Relaxed structures: SnGe

In SnGe, one Sn atom in 14 was replaced by Ga or Ta. All runs used one cell of 28 atoms, in which the atoms and the lattice relaxed.

Ta substituting for Sn in SnGe (R-3m), 1 in 14, relaxed in PBEsol (VASP):
{"group": "R3", "cell": {"a": 11.383, "c": 21.241}, "sites": [["Ge", "3a", 0, 0, 0.5135], ["Ge", "3a", 0, 0, 0.6292], ["Ge", "9b", 0.0443, 0.2264, 0.1804], ["Ge", "9b", 0.0472, 0.2383, 0.2967], ["Ge", "9b", 0.1431, 0.7155, 0.513], ["Ge", "9b", 0.1441, 0.7132, 0.6286], ["Sn", "3a", 0, 0, 0.0087], ["Sn", "9b", 0.0493, 0.24, 0.8042], ["Sn", "9b", 0.0497, 0.239, 0.6709], ["Sn", "9b", 0.1419, 0.7139, 0.0047], ["Sn", "9b", 0.1439, 0.7182, 0.1381], ["Ta", "3a", 0, 0, 0.1386]]}
